Relaxed structures: MgCdSe2

Films of MgCdSe2 were cut with (010), (100) or (110) faces. Each has the bulk's composition, and bare surfaces. Indices refer to the conventional cell of the ordered crystal (Pmn21). On the cubic axes of the simpler crystal in which Mg and Cd aren't told apart, (010) is of the type {110}, (100) is of the type {110} and (110) is of the type {310}. The in-plane lattice was held at the bulk's, and all atoms relaxed.

The (010) surface of MgCdSe2 (Pmn21), 8.5 Å film, relaxed in PBEsol (VASP):
8
Lattice="6.0077 0 0 0 4.2605 0 0 0 19.2984" pbc="T T F"
Se 4.517 0 6.295
Cd 3.301 2.13 7.071
Mg 5.881 0 8.443
Se 1.32 2.13 8.746
Se 4.323 0 10.552
Mg 2.878 2.13 10.856
Cd 0.297 0 12.228
Se 1.513 2.13 13.004

The (100) surface of MgCdSe2 (Pmn21), 8.5 Å film, relaxed in PBEsol (VASP):
16
Lattice="8.4862 0 0 0 6.0077 0 0 0 19.3889" pbc="T T F"
Se 0.067 1.489 6.343
Se 4.211 1.562 6.253
Mg 2.131 2.735 7.047
Cd 6.389 2.689 7.039
Cd 4.223 0.151 8.444
Mg 0.018 0.124 8.479
Se 2.087 4.604 8.748
Se 6.396 4.669 8.717
Se 0.035 1.6 10.641
Se 4.212 1.665 10.672
Mg 2.103 3.128 10.91
Cd 6.384 3.155 10.945
Cd 4.219 5.693 12.35
Mg 8.477 5.738 12.342
Se 2.055 4.493 13.046
Se 6.396 4.565 13.136

The (110) surface of MgCdSe2 (Pmn21), 7.6 Å film, relaxed in PBEsol (VASP):
16
Lattice="6.0077 0 0 0 9.4956 0 0 0 19.692" pbc="T T F"
Se 1.501 1.29 6.377
Se 4.289 3.584 7.21
Cd 0.155 5.14 7.617
Mg 2.665 9.14 7.661
Mg 5.959 1.81 8.223
Se 1.845 6.779 8.484
Se 4.419 0.048 9.445
Cd 3.199 4.555 9.366
Se 1.415 2.832 10.247
Cd 0.195 7.82 10.326
Se 4.849 5.596 11.208
Mg 2.955 1.069 11.469
Mg 5.668 3.235 12.031
Cd 3.159 7.235 12.075
Se 1.285 8.791 12.482
Se 4.504 1.59 13.315
